Relaxed structures: Ti5As2S

In Ti5As2S, one S atom in 4 was replaced by O, P or Se. All runs used one cell of 32 atoms, in which the atoms and the lattice relaxed.

Ti5As2S (Pbam), relaxed in PBEsol (VASP):
{"group": "Pbam", "cell": {"a": 6.791, "b": 10.05, "c": 3.563}, "sites": [["As", "4h", 0.0722, 0.8238, 0.5], ["S", "2c", 0, 0.5, 0], ["Ti", "2a", 0, 0, 0], ["Ti", "4g", 0.1533, 0.2968, 0], ["Ti", "4h", 0.203, 0.5741, 0.5]]}

O substituting for S in Ti5As2S (Pbam), 1 in 4, relaxed in r2SCAN (VASP):
{"group": "C2/m", "cell": {"a": 13.567, "b": 7.155, "c": 10.076, "beta": 90.05}, "sites": [["As", "8j", 0.0373, 0.2469, 0.8213], ["As", "8j", 0.2113, 0.246, 0.3252], ["O", "2c", 0, 0, 0.5], ["S", "2d", 0, 0.5, 0.5], ["S", "4i", 0.2488, 0.5, 0.9994], ["Ti", "2a", 0, 0, 0], ["Ti", "2b", 0, 0.5, 0], ["Ti", "4i", 0.0678, 0, 0.3164], ["Ti", "4i", 0.074, 0.5, 0.2967], ["Ti", "4i", 0.1745, 0.5, 0.792], ["Ti", "4i", 0.1756, 0, 0.7924], ["Ti", "4i", 0.2403, 0.5, 0.5004], ["Ti", "8j", 0.0995, 0.2228, 0.5691], ["Ti", "8j", 0.1481, 0.2484, 0.0759]]}

O substituting for S in Ti5As2S (Pbam), 1 in 4, relaxed in PBEsol (VASP):
{"group": "C2/m", "cell": {"a": 13.272, "b": 7.138, "c": 10.025, "beta": 90.11}, "sites": [["As", "8j", 0.0365, 0.2463, 0.8215], ["As", "8j", 0.2129, 0.2454, 0.3264], ["O", "2c", 0, 0, 0.5], ["S", "2d", 0, 0.5, 0.5], ["S", "4i", 0.2471, 0.5, 0.9996], ["Ti", "2a", 0, 0, 0], ["Ti", "2b", 0, 0.5, 0], ["Ti", "4i", 0.0685, 0, 0.3146], ["Ti", "4i", 0.0741, 0.5, 0.2961], ["Ti", "4i", 0.1749, 0.5, 0.7911], ["Ti", "4i", 0.1769, 0, 0.7923], ["Ti", "4i", 0.2381, 0.5, 0.5005], ["Ti", "8j", 0.0974, 0.2186, 0.5685], ["Ti", "8j", 0.1499, 0.2463, 0.0779]]}

P substituting for S in Ti5As2S (Pbam), 1 in 4, relaxed in r2SCAN (VASP):
{"group": "C2/m", "cell": {"a": 13.589, "b": 7.209, "c": 10.23, "beta": 90.12}, "sites": [["As", "8j", 0.0376, 0.2509, 0.8252], ["As", "8j", 0.2127, 0.2516, 0.3239], ["P", "2c", 0, 0, 0.5], ["S", "2d", 0, 0.5, 0.5], ["S", "4i", 0.249, 0, 0.0003], ["Ti", "2a", 0, 0, 0], ["Ti", "2b", 0, 0.5, 0], ["Ti", "4i", 0.0743, 0.5, 0.2954], ["Ti", "4i", 0.0743, 0, 0.2929], ["Ti", "4i", 0.1754, 0, 0.7963], ["Ti", "4i", 0.176, 0.5, 0.7968], ["Ti", "4i", 0.244, 0, 0.5003], ["Ti", "8j", 0.1011, 0.2556, 0.5791], ["Ti", "8j", 0.1482, 0.2519, 0.0763]]}

P substituting for S in Ti5As2S (Pbam), 1 in 4, relaxed in PBEsol (VASP):
{"group": "C2/m", "cell": {"a": 13.327, "b": 7.177, "c": 10.179, "beta": 90.06}, "sites": [["As", "8j", 0.037, 0.251, 0.8256], ["As", "8j", 0.2132, 0.2517, 0.3248], ["P", "2c", 0, 0, 0.5], ["S", "2d", 0, 0.5, 0.5], ["S", "4i", 0.2483, 0, 0.0004], ["Ti", "2a", 0, 0, 0], ["Ti", "2b", 0, 0.5, 0], ["Ti", "4i", 0.0736, 0.5, 0.295], ["Ti", "4i", 0.0739, 0, 0.2919], ["Ti", "4i", 0.1762, 0, 0.7954], ["Ti", "4i", 0.1771, 0.5, 0.7962], ["Ti", "4i", 0.2436, 0, 0.5003], ["Ti", "8j", 0.1001, 0.2561, 0.5796], ["Ti", "8j", 0.1498, 0.2528, 0.0777]]}

Se substituting for S in Ti5As2S (Pbam), 1 in 4, relaxed in r2SCAN (VASP):
{"group": "C2/m", "cell": {"a": 13.753, "b": 7.231, "c": 10.169, "beta": 90.08}, "sites": [["As", "8j", 0.0383, 0.2516, 0.1751], ["As", "8j", 0.2125, 0.2519, 0.6768], ["S", "2d", 0, 0.5, 0.5], ["S", "4i", 0.2488, 0, 0.9999], ["Se", "2c", 0, 0, 0.5], ["Ti", "2a", 0, 0, 0], ["Ti", "2b", 0, 0.5, 0], ["Ti", "4i", 0.0758, 0.5, 0.7044], ["Ti", "4i", 0.0782, 0, 0.7152], ["Ti", "4i", 0.175, 0, 0.2027], ["Ti", "4i", 0.1754, 0.5, 0.202], ["Ti", "4i", 0.2438, 0, 0.4999], ["Ti", "8j", 0.1045, 0.264, 0.4229], ["Ti", "8j", 0.1473, 0.2522, 0.9261]]}

Se substituting for S in Ti5As2S (Pbam), 1 in 4, relaxed in PBEsol (VASP):
{"group": "C2/m", "cell": {"a": 13.457, "b": 7.205, "c": 10.126, "beta": 90.14}, "sites": [["As", "8j", 0.0377, 0.2521, 0.1741], ["As", "8j", 0.213, 0.2524, 0.6759], ["S", "2d", 0, 0.5, 0.5], ["S", "4i", 0.2477, 0, 0.9995], ["Se", "2c", 0, 0, 0.5], ["Ti", "2a", 0, 0, 0], ["Ti", "2b", 0, 0.5, 0], ["Ti", "4i", 0.0748, 0.5, 0.7053], ["Ti", "4i", 0.077, 0, 0.7166], ["Ti", "4i", 0.1755, 0, 0.2034], ["Ti", "4i", 0.1766, 0.5, 0.2025], ["Ti", "4i", 0.2424, 0, 0.4999], ["Ti", "8j", 0.1027, 0.2654, 0.4211], ["Ti", "8j", 0.1489, 0.2538, 0.9249]]}
